Relaxed structures: PtCoO2

Shear strain was applied to PtCoO2 between [0001] and [11-20]. The strain is the decrease of the right angle between them, in hundredths of a radian. Only the atoms relaxed in the strained cells.

PtCoO2 (R-3m), relaxed in GAM (VASP):
{"group": "R-3m", "cell": {"a": 2.911, "c": 17.93}, "sites": [["Co", "3a", 0, 0, 0], ["O", "6c", 0, 0, 0.3881], ["Pt", "3b", 0, 0, 0.5]]}

PtCoO2 (R-3m), +0.75% shear strain between [0001] and [11-20], relaxed in r2SCAN (our DFT code):
{"group": "P-1", "cell": {"a": 2.822, "b": 2.822, "c": 6.143, "alpha": 76.94, "beta": 89.79, "gamma": 60.0}, "sites": [["Co", "1a", 0, 0, 0], ["O", "2i", 0.3858, 0.2266, 0.163], ["Pt", "1f", 0.5, 0, 0.5]]}

PtCoO2 (R-3m), +0.75% shear strain between [0001] and [11-20], relaxed in PBEsol (our DFT code):
{"group": "P-1", "cell": {"a": 2.809, "b": 2.809, "c": 6.112, "alpha": 89.79, "beta": 76.93, "gamma": 60.0}, "sites": [["Co", "1a", 0, 0, 0], ["O", "2i", 0.2263, 0.386, 0.1633], ["Pt", "1g", 0, 0.5, 0.5]]}

PtCoO2 (R-3m), +0.75% shear strain between [0001] and [11-20], relaxed in GAM (VASP):
{"group": "P-1", "cell": {"a": 2.911, "b": 2.911, "c": 6.198, "alpha": 76.63, "beta": 89.79, "gamma": 60.0}, "sites": [["Co", "1a", 0, 0, 0], ["O", "2i", 0.3864, 0.2256, 0.1642], ["Pt", "1f", 0.5, 0, 0.5]]}

PtCoO2 (R-3m), +0.75% shear strain between [0001] and [11-20], relaxed in r2SCAN+SOC (our DFT code):
{"group": "P-1", "cell": {"a": 2.822, "b": 2.822, "c": 6.146, "alpha": 89.79, "beta": 76.94, "gamma": 60.0}, "sites": [["Co", "1a", 0, 0, 0], ["O", "2i", 0.2265, 0.3858, 0.163], ["Pt", "1g", 0, 0.5, 0.5]]}

PtCoO2 (R-3m), +0.75% shear strain between [0001] and [11-20], relaxed in HSE06 (our DFT code):
{"group": "P-1", "cell": {"a": 2.821, "b": 2.821, "c": 6.108, "alpha": 89.79, "beta": 76.86, "gamma": 60.0}, "sites": [["Co", "1a", 0, 0, 0], ["O", "2i", 0.2271, 0.3855, 0.1622], ["Pt", "1g", 0, 0.5, 0.5]]}

PtCoO2 (R-3m), +1.5% shear strain between [0001] and [11-20], relaxed in r2SCAN (our DFT code):
{"group": "P-1", "cell": {"a": 2.822, "b": 2.822, "c": 6.133, "alpha": 77.13, "beta": 89.58, "gamma": 60.0}, "sites": [["Co", "1a", 0, 0, 0], ["O", "2i", 0.3839, 0.2284, 0.163], ["Pt", "1f", 0.5, 0, 0.5]]}

PtCoO2 (R-3m), +1.5% shear strain between [0001] and [11-20], relaxed in PBEsol (our DFT code):
{"group": "P-1", "cell": {"a": 2.809, "b": 2.809, "c": 6.102, "alpha": 89.58, "beta": 77.12, "gamma": 60.0}, "sites": [["Co", "1a", 0, 0, 0], ["O", "2i", 0.2281, 0.3842, 0.1633], ["Pt", "1g", 0, 0.5, 0.5]]}

PtCoO2 (R-3m), +1.5% shear strain between [0001] and [11-20], relaxed in GAM (VASP):
{"group": "P-1", "cell": {"a": 2.911, "b": 2.911, "c": 6.187, "alpha": 76.82, "beta": 89.59, "gamma": 60.0}, "sites": [["Co", "1a", 0, 0, 0], ["O", "2i", 0.385, 0.2271, 0.1642], ["Pt", "1f", 0.5, 0, 0.5]]}

PtCoO2 (R-3m), +1.5% shear strain between [0001] and [11-20], relaxed in r2SCAN+SOC (our DFT code):
{"group": "P-1", "cell": {"a": 2.822, "b": 2.822, "c": 6.136, "alpha": 89.58, "beta": 77.13, "gamma": 60.0}, "sites": [["Co", "1a", 0, 0, 0], ["O", "2i", 0.2284, 0.3839, 0.1631], ["Pt", "1g", 0, 0.5, 0.5]]}

PtCoO2 (R-3m), +1.5% shear strain between [0001] and [11-20], relaxed in HSE06 (our DFT code):
{"group": "P-1", "cell": {"a": 2.821, "b": 2.821, "c": 6.098, "alpha": 89.58, "beta": 77.05, "gamma": 60.0}, "sites": [["Co", "1a", 0, 0, 0], ["O", "2i", 0.229, 0.3836, 0.1622], ["Pt", "1g", 0, 0.5, 0.5]]}

PtCoO2 (R-3m), +2.25% shear strain between [0001] and [11-20], relaxed in r2SCAN (our DFT code):
{"group": "P-1", "cell": {"a": 2.822, "b": 2.822, "c": 6.123, "alpha": 77.32, "beta": 89.38, "gamma": 60.0}, "sites": [["Co", "1a", 0, 0, 0], ["O", "2i", 0.382, 0.2303, 0.163], ["Pt", "1f", 0.5, 0, 0.5]]}

PtCoO2 (R-3m), +2.25% shear strain between [0001] and [11-20], relaxed in PBEsol (our DFT code):
{"group": "P-1", "cell": {"a": 2.809, "b": 2.809, "c": 6.092, "alpha": 89.38, "beta": 77.31, "gamma": 60.0}, "sites": [["Co", "1a", 0, 0, 0], ["O", "2i", 0.2299, 0.3824, 0.1633], ["Pt", "1g", 0, 0.5, 0.5]]}

PtCoO2 (R-3m), +2.25% shear strain between [0001] and [11-20], relaxed in LDA (VASP):
{"group": "P-1", "cell": {"a": 2.786, "b": 2.786, "c": 6.055, "alpha": 89.38, "beta": 77.34, "gamma": 60.0}, "sites": [["Co", "1a", 0, 0, 0], ["O", "2i", 0.2301, 0.3822, 0.163], ["Pt", "1g", 0, 0.5, 0.5]]}

PtCoO2 (R-3m), +2.25% shear strain between [0001] and [11-20], relaxed in GAM (VASP):
{"group": "P-1", "cell": {"a": 2.911, "b": 2.911, "c": 6.177, "alpha": 77.01, "beta": 89.38, "gamma": 60.0}, "sites": [["Co", "1a", 0, 0, 0], ["O", "2i", 0.3835, 0.2285, 0.1642], ["Pt", "1f", 0.5, 0, 0.5]]}

PtCoO2 (R-3m), +2.25% shear strain between [0001] and [11-20], relaxed in r2SCAN+SOC (our DFT code):
{"group": "P-1", "cell": {"a": 2.822, "b": 2.822, "c": 6.126, "alpha": 89.38, "beta": 77.33, "gamma": 60.0}, "sites": [["Co", "1a", 0, 0, 0], ["O", "2i", 0.2302, 0.3821, 0.1631], ["Pt", "1g", 0, 0.5, 0.5]]}

PtCoO2 (R-3m), +2.25% shear strain between [0001] and [11-20], relaxed in HSE06 (our DFT code):
{"group": "P-1", "cell": {"a": 2.821, "b": 2.821, "c": 6.088, "alpha": 89.38, "beta": 77.25, "gamma": 60.0}, "sites": [["Co", "1a", 0, 0, 0], ["O", "2i", 0.2309, 0.3817, 0.1622], ["Pt", "1g", 0, 0.5, 0.5]]}
